Computed properties of Ag4SnGeSe2Te4 (Cm)

This crystal was built from Ag2GeSeTe2 (Cmc21) by replacing 50% of the Ge by Si in an ordered pattern, then replacing Si by Sn.

How was it computed?
We optimised the atoms and lattice with plane-wave r2SCAN in VASP, keeping the symmetry. We then ran the hybrid HSE06 (VASP) on the result. For comparison we relaxed it with PBEsol (VASP).

Computing times, on virtual CPUs of a shared Intel Xeon server
Method | k-points | One run
r2SCAN (VASP) | 5×5×5 | not given
r2SCAN (GPAW) | 5×5×5 | 7.5 min on 8 CPUs
PBEsol (VASP) | 5×5×5 | not given
r2SCAN-L (VASP) | 5×5×5 | not given
HSE06 (VASP) | 3×3×3 | not given
One run is the wall time to compute the 12-atom cell from scratch, at fixed geometry with those k-points, plus any analysis of its bands, orbitals and charges, which differs between methods.

Spin-orbit coupling is left out of the properties listed below, though the crystal holds Te.

Where are the atoms?
The crystal is monoclinic (Cm). Its primitive cell in extended XYZ format, in Å:
12
Lattice="6.6959 -3.7984 0.0157 6.6959 3.7984 -0.0157 0 -0.0298 7.1812" pbc="T T T"
Sn 6.696 1.14 3.627
Ge 6.696 -1.191 0.065
Se 6.696 1.115 0.915
Se 6.696 -1.257 4.729
Ag 8.805 2.531 -0.001
Ag 4.655 -2.535 3.585
Ag 4.587 2.531 -0.001
Ag 8.737 -2.535 3.585
Te 8.954 2.441 4.412
Te 4.562 -2.396 0.838
Te 4.438 2.441 4.412
Te 8.83 -2.396 0.838

Ag has 1 Se at 2.67 to 2.70 and 3 Te at 2.75 to 2.82 Å; Sn has 2 Se at 2.64 to 2.71 and 2 Te at 2.72 Å; Ge has 2 Se at 2.46 to 2.52 and 2 Te at 2.57 Å.

What does the calculation predict?
Band gap (eV): r2SCAN gives 0.14, HSE06 gives 0.55, PBEsol gives 0.02
Formation energy (eV/atom): r2SCAN gives −0.157, PBEsol gives −0.075
Volume per atom (Å³): r2SCAN gives 30.44, PBEsol gives 29.42

What is known of its stability?
At 0 K, the machine-learned potential PET-MAD-S 1.6 finds no imaginary vibration at the zone centre.